Relaxed structures: Ti2MoAl

One point defect at a time was put into Ti2MoAl: Al vacancy; Ti vacancy; Mo-on-Ti antisite. The perfect cell has 32 atoms. Its lattice was held, and the atoms relaxed.

A neutral Al vacancy in Ti2MoAl (Fm-3m), 32-atom cell, relaxed in PBEsol (VASP):
{"group": "Fm-3m", "cell": {"a": 12.573}, "sites": [["Al", "4a", 0, 0, 0], ["Al", "24d", 0, 0.25, 0.25], ["Mo", "8c", 0.25, 0.25, 0.25], ["Mo", "24e", 0, 0, 0.2443], ["Ti", "32f", 0.1191, 0.1191, 0.3809], ["Ti", "32f", 0.1263, 0.1263, 0.1263]]}

A neutral Ti vacancy in Ti2MoAl (Fm-3m), 32-atom cell, relaxed in PBEsol (VASP):
{"group": "F-43m", "cell": {"a": 12.573}, "sites": [["Al", "16e", 0.1185, 0.1185, 0.8815], ["Al", "16e", 0.1264, 0.1264, 0.3736], ["Mo", "16e", 0.1238, 0.1238, 0.1238], ["Mo", "16e", 0.1247, 0.1247, 0.6247], ["Ti", "4b", 0, 0, 0.5], ["Ti", "4c", 0.25, 0.25, 0.25], ["Ti", "4d", 0.25, 0.25, 0.75], ["Ti", "24f", 0, 0, 0.2535], ["Ti", "24g", 0.0001, 0.25, 0.25]]}

A neutral Mo-on-Ti antisite in Ti2MoAl (Fm-3m), 32-atom cell, relaxed in PBEsol (VASP):
{"group": "F-43m", "cell": {"a": 12.573}, "sites": [["Al", "16e", 0.1243, 0.1243, 0.8757], ["Al", "16e", 0.1256, 0.1256, 0.3744], ["Mo", "4a", 0, 0, 0], ["Mo", "16e", 0.1232, 0.1232, 0.1232], ["Mo", "16e", 0.125, 0.125, 0.625], ["Ti", "4b", 0, 0, 0.5], ["Ti", "4c", 0.25, 0.25, 0.25], ["Ti", "4d", 0.25, 0.25, 0.75], ["Ti", "24f", 0, 0, 0.2508], ["Ti", "24g", 0.0001, 0.25, 0.75]]}
